Relaxed structures: Ti5TaRu6

Films of Ti5TaRu6 with (001) faces were cut to different thicknesses. Each has the bulk's composition, and bare surfaces. Indices refer to the conventional cell of the ordered crystal (Immm). On the cubic axes of the simpler crystal in which Ti and Ta aren't told apart, (001) is of the type {110}. The in-plane lattice was held at the bulk's, and all atoms relaxed.

The (001) surface of Ti5TaRu6 (Immm), 6.5 Å film, relaxed in r2SCAN:
12
Lattice="4.3608 0 0 0 6.1629 0 0 0 17.3635" pbc="T T F"
Ti 0 0 6.471
Ti 0 3.081 6.504
Ru 2.18 1.552 6.619
Ru 2.18 4.611 6.619
Ta 2.18 0 8.682
Ru 0 1.549 8.682
Ti 2.18 3.081 8.682
Ru 0 4.614 8.682
Ru 2.18 1.552 10.744
Ru 2.18 4.611 10.744
Ti 0 0 10.893
Ti 0 3.081 10.86

The (001) surface of Ti5TaRu6 (Immm), 6.5 Å film, relaxed in PBEsol:
12
Lattice="4.3322 0 0 0 6.1257 0 0 0 17.3635" pbc="T T F"
Ti 0 0 6.485
Ti 0 3.063 6.515
Ru 2.166 1.545 6.628
Ru 2.166 4.58 6.628
Ta 2.166 0 8.682
Ru 0 1.542 8.682
Ti 2.166 3.063 8.682
Ru 0 4.583 8.682
Ru 2.166 1.545 10.735
Ru 2.166 4.58 10.735
Ti 0 3.063 10.849
Ti 0 0 10.878

The (001) surface of Ti5TaRu6 (Immm), 13.0 Å film, relaxed in r2SCAN:
24
Lattice="4.3608 0 0 0 6.1629 0 0 0 23.8579" pbc="T T F"
Ti 0 0 6.403
Ti 0 3.081 6.444
Ru 2.18 1.555 6.622
Ru 2.18 4.608 6.622
Ta 2.18 0 8.621
Ti 2.18 3.081 8.614
Ru 0 1.549 8.676
Ru 0 4.614 8.676
Ti 0 3.081 10.839
Ti 0 0 10.859
Ru 2.18 1.546 10.853
Ru 2.18 4.617 10.853
Ti 2.18 0 13.019
Ru 0 1.535 13.005
Ti 2.18 3.081 12.999
Ru 0 4.628 13.005
Ti 0 0 15.244
Ru 2.18 1.533 15.182
Ta 0 3.081 15.237
Ru 2.18 4.63 15.182
Ru 0 1.526 17.236
Ru 0 4.636 17.236
Ti 2.18 0 17.414
Ti 2.18 3.081 17.454

The (001) surface of Ti5TaRu6 (Immm), 13.0 Å film, relaxed in PBEsol:
24
Lattice="4.3322 0 0 0 6.1257 0 0 0 23.8579" pbc="T T F"
Ti 0 0 6.449
Ti 0 3.063 6.484
Ru 2.166 1.547 6.65
Ru 2.166 4.579 6.65
Ti 2.166 3.063 8.643
Ta 2.166 0 8.65
Ru 0 1.543 8.689
Ru 0 4.582 8.689
Ti 0 3.063 10.849
Ti 0 0 10.867
Ru 2.166 1.538 10.859
Ru 2.166 4.587 10.859
Ti 2.166 0 13.009
Ru 0 1.524 12.999
Ti 2.166 3.063 12.99
Ru 0 4.601 12.999
Ti 0 0 15.215
Ru 2.166 1.519 15.169
Ta 0 3.063 15.207
Ru 2.166 4.606 15.169
Ru 0 1.516 17.208
Ru 0 4.61 17.208
Ti 2.166 0 17.374
Ti 2.166 3.063 17.409

The (001) surface of Ti5TaRu6 (Immm), 19.5 Å film, relaxed in r2SCAN:
36
Lattice="4.3608 0 0 0 6.1629 0 0 0 30.3523" pbc="T T F"
Ti 0 0 6.376
Ti 0 3.081 6.418
Ru 2.18 1.556 6.607
Ru 2.18 4.607 6.607
Ta 2.18 0 8.599
Ti 2.18 3.081 8.592
Ru 0 1.55 8.659
Ru 0 4.613 8.659
Ti 0 0 10.831
Ru 2.18 1.545 10.836
Ti 0 3.081 10.815
Ru 2.18 4.617 10.836
Ti 2.18 0 12.99
Ru 0 1.535 12.995
Ti 2.18 3.081 12.973
Ru 0 4.628 12.995
Ti 0 0 15.176
Ru 2.18 1.531 15.176
Ta 0 3.081 15.176
Ru 2.18 4.632 15.176
Ti 2.18 0 17.362
Ru 0 1.535 17.357
Ti 2.18 3.081 17.379
Ru 0 4.628 17.357
Ti 0 0 19.522
Ru 2.18 1.545 19.516
Ti 0 3.081 19.537
Ru 2.18 4.617 19.516
Ru 0 1.55 21.694
Ru 0 4.613 21.694
Ta 2.18 0 21.753
Ti 2.18 3.081 21.761
Ru 2.18 1.556 23.745
Ru 2.18 4.607 23.745
Ti 0 3.081 23.935
Ti 0 0 23.976

The (001) surface of Ti5TaRu6 (Immm), 19.5 Å film, relaxed in PBEsol:
36
Lattice="4.3322 0 0 0 6.1257 0 0 0 30.3523" pbc="T T F"
Ti 0 0 6.438
Ti 0 3.063 6.476
Ru 2.166 1.548 6.65
Ru 2.166 4.578 6.65
Ta 2.166 0 8.643
Ti 2.166 3.063 8.636
Ru 0 1.544 8.69
Ru 0 4.582 8.69
Ti 0 3.063 10.843
Ti 0 0 10.856
Ru 2.166 1.538 10.861
Ru 2.166 4.588 10.861
Ti 2.166 0 13
Ru 0 1.524 13.005
Ti 2.166 3.063 12.986
Ru 0 4.602 13.005
Ti 0 0 15.176
Ru 2.166 1.518 15.176
Ta 0 3.063 15.176
Ru 2.166 4.608 15.176
Ru 0 1.524 17.347
Ru 0 4.602 17.347
Ti 2.166 0 17.352
Ti 2.166 3.063 17.366
Ti 0 0 19.496
Ru 2.166 1.538 19.492
Ti 0 3.063 19.51
Ru 2.166 4.588 19.492
Ta 2.166 0 21.709
Ru 0 1.544 21.662
Ti 2.166 3.063 21.716
Ru 0 4.582 21.662
Ru 2.166 1.548 23.702
Ru 2.166 4.578 23.702
Ti 0 0 23.914
Ti 0 3.063 23.876
